Relaxed structures: Sr3V2O8

Biaxial strain was applied to Sr3V2O8 in the (10-10) plane. Positive strain is tensile. The atoms and the rest of the lattice relaxed, so that the only stress is the imposed one.

Sr3V2O8 (R-3m), relaxed in r2SCAN+SOC:
{"group": "R-3m", "cell": {"a": 5.609, "c": 20.119}, "sites": [["O", "6c", 0, 0, 0.3219], ["O", "18h", 0.0015, 0.5008, 0.2319], ["Sr", "3a", 0, 0, 0], ["Sr", "6c", 0, 0, 0.202], ["V", "6c", 0, 0, 0.4061]]}

Sr3V2O8 (R-3m), -3% biaxial strain in the (10-10) plane, relaxed in r2SCAN:
{"group": "C2/m", "cell": {"a": 10.025, "b": 5.441, "c": 7.301, "beta": 117.03}, "sites": [["O", "4i", 0.1726, 0.5, 0.0388], ["O", "4i", 0.2318, 0.5, 0.6983], ["O", "8j", 0.0144, 0.2463, 0.3066], ["Sr", "2a", 0, 0, 0], ["Sr", "4i", 0.1996, 0, 0.601], ["V", "4i", 0.0955, 0.5, 0.7809]]}

Sr3V2O8 (R-3m), -3% biaxial strain in the (10-10) plane, relaxed in PBEsol:
{"group": "C2/m", "cell": {"a": 9.985, "b": 5.408, "c": 7.242, "beta": 116.82}, "sites": [["O", "4i", 0.1722, 0.5, 0.0402], ["O", "4i", 0.2331, 0.5, 0.6976], ["O", "8j", 0.0139, 0.2444, 0.3072], ["Sr", "2a", 0, 0, 0], ["Sr", "4i", 0.1983, 0, 0.6005], ["V", "4i", 0.0959, 0.5, 0.7807]]}

Sr3V2O8 (R-3m), -3% biaxial strain in the (10-10) plane, relaxed in r2SCAN+SOC:
{"group": "C2/m", "cell": {"a": 10.025, "b": 5.441, "c": 7.301, "beta": 117.04}, "sites": [["O", "4i", 0.1727, 0.5, 0.0388], ["O", "4i", 0.2317, 0.5, 0.6983], ["O", "8j", 0.0144, 0.2463, 0.3066], ["Sr", "2a", 0, 0, 0], ["Sr", "4i", 0.1996, 0, 0.601], ["V", "4i", 0.0955, 0.5, 0.7808]]}

Sr3V2O8 (R-3m), -1.5% biaxial strain in the (10-10) plane, relaxed in r2SCAN:
{"group": "C2/m", "cell": {"a": 9.861, "b": 5.525, "c": 7.38, "beta": 116.48}, "sites": [["O", "4i", 0.1754, 0.5, 0.0364], ["O", "4i", 0.2311, 0.5, 0.697], ["O", "8j", 0.0167, 0.2487, 0.3056], ["Sr", "2a", 0, 0, 0], ["Sr", "4i", 0.2011, 0, 0.6035], ["V", "4i", 0.0943, 0.5, 0.7813]]}

Sr3V2O8 (R-3m), -1.5% biaxial strain in the (10-10) plane, relaxed in PBEsol:
{"group": "C2/m", "cell": {"a": 9.807, "b": 5.491, "c": 7.331, "beta": 116.44}, "sites": [["O", "4i", 0.1755, 0.5, 0.0377], ["O", "4i", 0.232, 0.5, 0.6963], ["O", "8j", 0.0172, 0.2471, 0.3064], ["Sr", "2a", 0, 0, 0], ["Sr", "4i", 0.2009, 0, 0.6033], ["V", "4i", 0.0943, 0.5, 0.781]]}

Sr3V2O8 (R-3m), -1.5% biaxial strain in the (10-10) plane, relaxed in r2SCAN+SOC:
{"group": "C2/m", "cell": {"a": 9.861, "b": 5.525, "c": 7.38, "beta": 116.48}, "sites": [["O", "4i", 0.1754, 0.5, 0.0364], ["O", "4i", 0.231, 0.5, 0.697], ["O", "8j", 0.0167, 0.2487, 0.3056], ["Sr", "2a", 0, 0, 0], ["Sr", "4i", 0.2011, 0, 0.6035], ["V", "4i", 0.0943, 0.5, 0.7812]]}

Sr3V2O8 (R-3m), +1.5% biaxial strain in the (10-10) plane, relaxed in r2SCAN:
{"group": "C2/m", "cell": {"a": 9.578, "b": 5.693, "c": 7.507, "beta": 114.93}, "sites": [["O", "4i", 0.181, 0.5, 0.0318], ["O", "4i", 0.2319, 0.5, 0.694], ["O", "8j", 0.0178, 0.2537, 0.3026], ["Sr", "2a", 0, 0, 0], ["Sr", "4i", 0.2028, 0, 0.6085], ["V", "4i", 0.0943, 0.5, 0.7824]]}

Sr3V2O8 (R-3m), +1.5% biaxial strain in the (10-10) plane, relaxed in PBEsol:
{"group": "C2/m", "cell": {"a": 9.514, "b": 5.659, "c": 7.46, "beta": 114.93}, "sites": [["O", "4i", 0.1817, 0.5, 0.0333], ["O", "4i", 0.2327, 0.5, 0.6931], ["O", "8j", 0.0186, 0.2521, 0.3034], ["Sr", "2a", 0, 0, 0], ["Sr", "4i", 0.2027, 0, 0.6084], ["V", "4i", 0.0942, 0.5, 0.7823]]}

Sr3V2O8 (R-3m), +1.5% biaxial strain in the (10-10) plane, relaxed in r2SCAN+SOC:
{"group": "C2/m", "cell": {"a": 9.579, "b": 5.693, "c": 7.507, "beta": 114.94}, "sites": [["O", "4i", 0.181, 0.5, 0.0318], ["O", "4i", 0.2319, 0.5, 0.694], ["O", "8j", 0.0178, 0.2536, 0.3026], ["Sr", "2a", 0, 0, 0], ["Sr", "4i", 0.2028, 0, 0.6085], ["V", "4i", 0.0943, 0.5, 0.7824]]}

Sr3V2O8 (R-3m), +3% biaxial strain in the (10-10) plane, relaxed in r2SCAN:
{"group": "C2/m", "cell": {"a": 9.445, "b": 5.778, "c": 7.558, "beta": 113.94}, "sites": [["O", "4i", 0.1849, 0.5, 0.0294], ["O", "4i", 0.2331, 0.5, 0.6915], ["O", "8j", 0.0169, 0.2563, 0.3], ["Sr", "2a", 0, 0, 0], ["Sr", "4i", 0.2041, 0, 0.612], ["V", "4i", 0.0954, 0.5, 0.7831]]}

Sr3V2O8 (R-3m), +3% biaxial strain in the (10-10) plane, relaxed in PBEsol:
{"group": "C2/m", "cell": {"a": 9.378, "b": 5.742, "c": 7.509, "beta": 113.92}, "sites": [["O", "4i", 0.1858, 0.5, 0.0309], ["O", "4i", 0.2339, 0.5, 0.6905], ["O", "8j", 0.0177, 0.2548, 0.3008], ["Sr", "2a", 0, 0, 0], ["Sr", "4i", 0.204, 0, 0.612], ["V", "4i", 0.0954, 0.5, 0.783]]}

Sr3V2O8 (R-3m), +3% biaxial strain in the (10-10) plane, relaxed in r2SCAN+SOC:
{"group": "C2/m", "cell": {"a": 9.446, "b": 5.778, "c": 7.557, "beta": 113.94}, "sites": [["O", "4i", 0.1848, 0.5, 0.0294], ["O", "4i", 0.2331, 0.5, 0.6915], ["O", "8j", 0.0169, 0.2563, 0.3], ["Sr", "2a", 0, 0, 0], ["Sr", "4i", 0.2041, 0, 0.612], ["V", "4i", 0.0954, 0.5, 0.7831]]}

Sr3V2O8 (R-3m), +3% biaxial strain in the (10-10) plane, other dimensions held, relaxed in r2SCAN:
{"group": "C2/m", "cell": {"a": 9.716, "b": 5.778, "c": 7.63, "beta": 115.12}, "sites": [["O", "4i", 0.181, 0.5, 0.0292], ["O", "4i", 0.2308, 0.5, 0.6956], ["O", "8j", 0.017, 0.2566, 0.3006], ["Sr", "2a", 0, 0, 0], ["Sr", "4i", 0.2051, 0, 0.6107], ["V", "4i", 0.0946, 0.5, 0.7829]]}

Sr3V2O8 (R-3m), +3% biaxial strain in the (10-10) plane, other dimensions held, relaxed in PBEsol:
{"group": "C2/m", "cell": {"a": 9.656, "b": 5.742, "c": 7.582, "beta": 115.12}, "sites": [["O", "4i", 0.1815, 0.5, 0.0307], ["O", "4i", 0.2316, 0.5, 0.6949], ["O", "8j", 0.0178, 0.255, 0.3013], ["Sr", "2a", 0, 0, 0], ["Sr", "4i", 0.2049, 0, 0.6104], ["V", "4i", 0.0945, 0.5, 0.7828]]}

Sr3V2O8 (R-3m), +3% biaxial strain in the (10-10) plane, other dimensions held, relaxed in r2SCAN+SOC:
{"group": "C2/m", "cell": {"a": 9.715, "b": 5.778, "c": 7.629, "beta": 115.12}, "sites": [["O", "4i", 0.181, 0.5, 0.0292], ["O", "4i", 0.2308, 0.5, 0.6956], ["O", "8j", 0.017, 0.2566, 0.3006], ["Sr", "2a", 0, 0, 0], ["Sr", "4i", 0.205, 0, 0.6107], ["V", "4i", 0.0946, 0.5, 0.7829]]}
